Computed properties of Mo3IrRhAl3 (P3m1)

This crystal was derived from Mo3IrCuAl3 (P3m1; itself made from IrAl3 by substitution) by replacing Cu by Rh.

How was it computed?
We optimised the atoms and lattice with plane-wave r2SCAN in our DFT code, keeping the symmetry. For comparison we relaxed it with PBEsol (our DFT code).

Computing times, on virtual CPUs of a shared AMD EPYC server
Method | k-points | One run
r2SCAN (our DFT code) | 10×10×5 | 1.7 min on 1 CPU
PBEsol (our DFT code) | 10×10×5 | 66 s on 1 CPU
r2SCAN+rVV10 (our DFT code) | 10×10×5 | 79 s on 2 CPUs
HSE06 (our DFT code) | 8×8×4 | 63 s on 4 CPUs
sX-LDA (VASP) | 8×8×4 | not given
One run is the wall time to compute the 8-atom cell from scratch, at fixed geometry with those k-points, plus any analysis of its bands, orbitals and charges, which differs between methods. sX-LDA (VASP) takes its exact exchange from every second k-point along each axis.

The resistivity is only the part that phonons cause in a perfect, ordered crystal, by the Boltzmann equation with harmonic phonons and no thermal expansion. In tests, half of 74 compounds measured 1.1 to 2 times r2SCAN's value, or 1.2 to 2.1 times PBEsol's, in part from their defects. A quarter measured more, carbides often several times as much, and a few about a third less than was computed. Spin-orbit coupling is left out, and can matter with Ir: in tests with Ta, W, Re, Ir and Pt, leaving it out put the resistivity 4 to 36% low. The mean over directions is the inverse of the mean conductivity, and is near a polycrystal's value.

Where are the atoms?
The crystal is trigonal (P3m1). Its primitive cell in POSCAR format:
Mo3IrRhAl3
1.0
4.2663 0 0
-2.1331 3.6947 0
0 0 7.9338
Al Rh Mo Ir
3 1 3 1
Direct
0 0 0.1851
0 0 0.8129
0.3333 0.6667 0.6033
0.6667 0.3333 0.714
0.6667 0.3333 0.0525
0.6667 0.3333 0.3969
0.3333 0.6667 0.945
0.3333 0.6667 0.2903

What does the calculation predict?
Property | r2SCAN | PBEsol
Formation energy (eV/atom) | −0.382 | −0.314
Volume per atom (Å³) | 15.63 | 15.44
Resistivity from phonons at 300 K (mean over directions), in μΩ cm | 56.5 | 58.4
Bulk modulus (GPa) | n/a | 205

It has no band gap in r2SCAN, and the states at the Fermi level are mainly Mo d. It has none in HSE06 or sX-LDA either.

What is known of its stability?
At 0 K, r2SCAN finds no imaginary vibration in a supercell of 256 atoms.